Relaxed structures: PuOs2

In PuOs2, every Os atom was replaced by Fe, Co or Pt. Each began in the structure of PuOs2, and the atoms and the lattice relaxed within its symmetry.

PuOs2 (Fd-3m), spin-polarized, relaxed in PBEsol (our DFT code):
{"group": "Fd-3m", "origin": 2, "cell": {"a": 7.47}, "sites": [["Os", "16d", 0, 0, 0.5], ["Pu", "8a", 0.125, 0.125, 0.125]]}

PuOs2 (Fd-3m), spin-polarized, relaxed in SOGGA (VASP):
{"group": "Fd-3m", "origin": 2, "cell": {"a": 7.437}, "sites": [["Os", "16d", 0, 0, 0.5], ["Pu", "8a", 0.125, 0.125, 0.125]]}

PuOs2 (Fd-3m), spin-polarized, relaxed in r2SCAN (our DFT code) (doubtful):
{"group": "Fd-3m", "origin": 2, "cell": {"a": 7.564}, "sites": [["Os", "16d", 0, 0, 0.5], ["Pu", "8a", 0.125, 0.125, 0.125]]}

PuPt2 (Fd-3m), spin-polarized, relaxed in SOGGA (VASP):
{"group": "Fd-3m", "origin": 2, "cell": {"a": 7.553}, "sites": [["Pt", "16d", 0, 0, 0.5], ["Pu", "8a", 0.125, 0.125, 0.125]]}

PuPt2 (Fd-3m), spin-polarized, relaxed in HSE06 (our DFT code):
{"group": "Fd-3m", "origin": 2, "cell": {"a": 7.676}, "sites": [["Pt", "16d", 0, 0, 0.5], ["Pu", "8a", 0.125, 0.125, 0.125]]}

PuPt2 (Fd-3m), spin-polarized, relaxed in HISS (our DFT code):
{"group": "Fd-3m", "origin": 2, "cell": {"a": 7.662}, "sites": [["Pt", "16d", 0, 0, 0.5], ["Pu", "8a", 0.125, 0.125, 0.125]]}
